Pt4Cu5 (I4/mmm)

The starting structure is a calculated one from the Alexandria database (agm003267007).

We optimised the atoms and lattice with plane-wave r2SCAN in our DFT code, keeping the symmetry. We then ran the hybrid HSE06 (our DFT code) on the result. For comparison we relaxed it with PBEsol (our DFT code).

Computing times, on virtual CPUs of a shared AMD EPYC server
Method | k-points | One run
r2SCAN (our DFT code) | 9×9×9 | 2.2 min on 1 CPU
r2SCAN (VASP) | 9×9×9 | not given
PBEsol (our DFT code) | 9×9×9 | 79 s on 1 CPU
r2SCAN+rVV10 (our DFT code) | 9×9×9 | 77 s on 2 CPUs
HSE06 (our DFT code) | 9×9×9 | 3.4 min on 16 CPUs
One run is the wall time to compute the 9-atom cell from scratch, at fixed geometry with those k-points, plus any analysis of its bands, orbitals and charges, which differs between methods.

HSE06 tends to make a metal's bands too wide and its moments too large, so a GGA is often nearer to measurement. The density of states is a broadened average over interpolated bands, and can be 20% or more from the value at the Fermi level itself.

The crystal is tetragonal (I4/mmm). Its primitive cell in JSON:
{"lattice_angstrom": [[-3.9649, 3.9649, 1.8963], [3.9649, -3.9649, 1.8963], [3.9649, 3.9649, -1.8963]], "species": ["Cu", "Cu", "Cu", "Cu", "Cu", "Pt", "Pt", "Pt", "Pt"], "fractional": [[0.0, 0.0, 0.0], [0.3371, 0.3371, 0.6741], [0.6629, 0.6629, 0.3259], [0.3371, 0.6629, 0.0], [0.6629, 0.3371, 0.0], [0.0, 0.3223, 0.3223], [0.0, 0.6777, 0.6777], [0.3223, 0.0, 0.3223], [0.6777, 0.0, 0.6777]]}

At 0 K, PBEsol finds no imaginary vibration at the zone centre.

Property | r2SCAN | HSE06 | PBEsol
Formation energy (eV/atom) | −0.139 | n/a | −0.109
Volume per atom (Å³) | 13.25 | n/a | 13.05
Bulk modulus (GPa) | n/a | n/a | 221
Density of states at E_F (states/eV per atom) | 0.69 | 0.46 | 0.74
Shear modulus (GPa) | n/a | n/a | 69

It has no band gap in r2SCAN, and the states at the Fermi level are mainly Pt d and Cu d. It has none in HSE06 either. The force field EAM disagrees on the shear modulus, giving 45 GPa.